Relaxed structures: MnFeOS

In MnFeOS, every Fe atom was replaced by Mg, Cr or Co. Each began in the structure of MnFeOS, and the atoms and the lattice relaxed within its symmetry.

MnMgOS (Cm), spin-polarized, relaxed in PBE (VASP):
{"group": "Cm", "cell": {"a": 6.197, "b": 3.552, "c": 5.776, "beta": 91.22}, "sites": [["Mg", "2a", 0.3717, 0.5, 0.9798], ["Mn", "2a", 0.0535, 0.5, 0.4422], ["O", "2a", 0.3759, 0.5, 0.315], ["S", "2a", 0.1989, 0, 0.763]]}

MnMgOS (Cm), held on the lattice of MnFeOS, spin-polarized, relaxed in PBE (VASP):
{"group": "Cm", "cell": {"a": 6.077, "b": 3.278, "c": 5.751, "beta": 93.96}, "sites": [["Mg", "2a", 0.3789, 0.5, 0.984], ["Mn", "2a", 0.0625, 0.5, 0.4432], ["O", "2a", 0.3714, 0.5, 0.3134], ["S", "2a", 0.1871, 0, 0.7593]]}
